AgTaNb2W4 (C2/m)

This crystal was built from TiTaNb2W4 (C2/m; itself made from TaW by substitution) by replacing Ti by Ag.

We optimised the atoms and lattice with plane-wave r2SCAN, keeping the symmetry. For comparison we relaxed it with PBEsol.

Computing times, on virtual CPUs of a shared Intel Xeon server
Method | k-points | One run
r2SCAN | 8×8×7 | 1.8 min on 2 CPUs
PBEsol | 8×8×7 | 2.1 min on 1 CPU
r2SCAN+SOC | 8×8×7 | 2.4 min on 6 CPUs
HSE06 | 7×7×6 | 2 min on 6 CPUs
One run is the wall time to compute the 8-atom cell from scratch, at fixed geometry with those k-points, plus any analysis of its bands, orbitals and charges, which differs between methods.

The resistivity is only the part that phonons cause in a perfect, ordered crystal, by the Boltzmann equation with harmonic phonons and no thermal expansion. In tests, half of 74 compounds measured 1.1 to 2 times r2SCAN's value, or 1.2 to 2.1 times PBEsol's, in part from their defects. A quarter measured more, carbides often several times as much, and a few about a third less than was computed. Spin-orbit coupling is left out, and can matter with Ta or W: in tests with Ta, W, Re, Ir and Pt, leaving it out put the resistivity 4 to 36% low. The mean over directions is the inverse of the mean conductivity, and is near a polycrystal's value.

The crystal is monoclinic (C2/m). Its primitive cell in extended XYZ format, in Å:
8
Lattice="2.7908 -4.5656 0.0114 2.7908 4.5656 0.0114 -1.8916 0 5.2422" pbc="T T T"
Ag 1.845 0 2.632
Nb 0 0 0
Nb -0.946 0 2.621
Ta 2.791 0 0.011
W -0.006 -2.248 3.954
W -0.006 2.248 3.954
W 3.696 2.248 1.311
W 3.696 -2.248 1.311

At 0 K, r2SCAN finds no imaginary vibration in a supercell of 64 atoms. In r2SCAN it is unstable against its elements.

Method | Formation energy (eV/atom) | Volume per atom (Å³) | Resistivity from phonons at 300 K (mean over directions), in μΩ cm | Bulk modulus (GPa)
r2SCAN | 0.226 | 16.72 | 28.3 | n/a
PBEsol | 0.196 | 16.42 | 26.4 | 246

It has no band gap in r2SCAN, and the states at the Fermi level are mainly W d and Nb d. It has none in HSE06 either.